KPbF3 (Pm-3m)

KPbF3 was derived from RbCdF3 (Pm-3m) by replacing Rb by K, then replacing Cd by Pb.

The geometry is from PBEsol (GPAW, 600 eV cutoff) under symmetry constraints. Single-point runs followed with the hybrid HSE06 (PySCF) and PBEsol+SOC (VASP). Values from the machine-learned potential SevenNet-l3i5 follow a separate relaxation.

Computing times, on virtual CPUs of a shared Intel Xeon server
Method | k-points | One run
PBEsol (GPAW) | 6×6×6 | 33 s on 2 CPUs
PBEsol+SOC (VASP) | 6×6×6 | not given
TPSS (VASP) | 6×6×6 | not given
HSE06 (PySCF) | 4×4×4 | not given
SevenNet-l3i5 | n/a | under 1 s on 1 CPU
One run is the wall time to compute the 5-atom cell from scratch, at fixed geometry with those k-points, plus any analysis of its bands, orbitals and charges, which differs between methods.

A machine-learned potential finds that this structure, once disturbed, distorts and gains at least 79 meV per atom.

Cubic, Pm-3m (No. 221), with a = 4.759 Å
F 3c (0, 1/2, 1/2)
K 1a (0, 0, 0)
Pb 1b (1/2, 1/2, 1/2)

Pb has 6 F at 2.38 Å.

Band gap (eV): PBEsol gives 2.64, HSE06 gives 3.58, PBEsol+SOC gives 1.79
Formation energy (eV/atom): PBEsol gives −2.387, SevenNet-l3i5 gives −2.506
Volume per atom (Å³): PBEsol gives 21.56, SevenNet-l3i5 gives 22.71
Bulk modulus (GPa): PBEsol gives 45, SevenNet-l3i5 gives 42
Harmonic-mean electron mass (m_e): PBEsol gives 0.773, PBEsol+SOC gives 0.388
Harmonic-mean hole mass (m_e): PBEsol gives 0.32, PBEsol+SOC gives 0.30
Shear modulus (GPa): PBEsol gives 15, SevenNet-l3i5 gives 16
Debye temperature from elasticity (K): PBEsol gives 214, SevenNet-l3i5 gives 226

In PBEsol the gap is indirect; the valence edge is mainly F p and Pb s; the conduction edge is mainly F p and Pb p.

At 0 K, PBEsol finds it unstable, with imaginary vibration at the zone centre (down to 156i cm⁻¹).